Relaxed structures: GaAlN2

One point defect at a time was put into GaAlN2: Al vacancy; N-on-Al antisite; Ga vacancy. The perfect cell has 36 atoms. Its lattice was held, and the atoms relaxed.

A neutral N-on-Al antisite in GaAlN2 (P3m1), 36-atom cell, relaxed in PBEsol (VASP):
{"group": "R3m", "cell": {"a": 9.438, "c": 15.287}, "sites": [["Al", "3a", 0, 0, 0.2234], ["Al", "3a", 0, 0, 0.5571], ["Al", "18c", 0.0001, 0.3324, 0.2243], ["Ga", "9b", 0.095, 0.5475, 0.3887], ["Ga", "9b", 0.1101, 0.2202, 0.0532], ["Ga", "9b", 0.1107, 0.2213, 0.388], ["N", "3a", 0, 0, 0.0992], ["N", "3a", 0, 0, 0.4333], ["N", "3a", 0, 0, 0.7799], ["N", "3a", 0, 0, 0.8616], ["N", "9b", 0.0895, 0.5447, 0.5969], ["N", "9b", 0.1099, 0.2199, 0.5966], ["N", "9b", 0.1105, 0.5553, 0.9278], ["N", "18c", 0.0009, 0.3324, 0.4337]]}
